Relaxed structures: CoAl

In CoAl, one Al atom in 16 was replaced by Mo or Ru. All runs used one cell of 32 atoms, in which the atoms and the lattice relaxed.

Ru substituting for Al in CoAl (Pm-3m), 1 in 16, spin-polarized, relaxed in PBEsol (VASP):
{"group": "Fm-3m", "cell": {"a": 11.332}, "sites": [["Al", "4b", 0, 0, 0.5], ["Al", "8c", 0.25, 0.25, 0.25], ["Al", "24d", 0, 0.25, 0.25], ["Al", "24e", 0, 0, 0.2499], ["Co", "32f", 0.125, 0.125, 0.375], ["Co", "32f", 0.1255, 0.1255, 0.1255], ["Ru", "4a", 0, 0, 0]]}
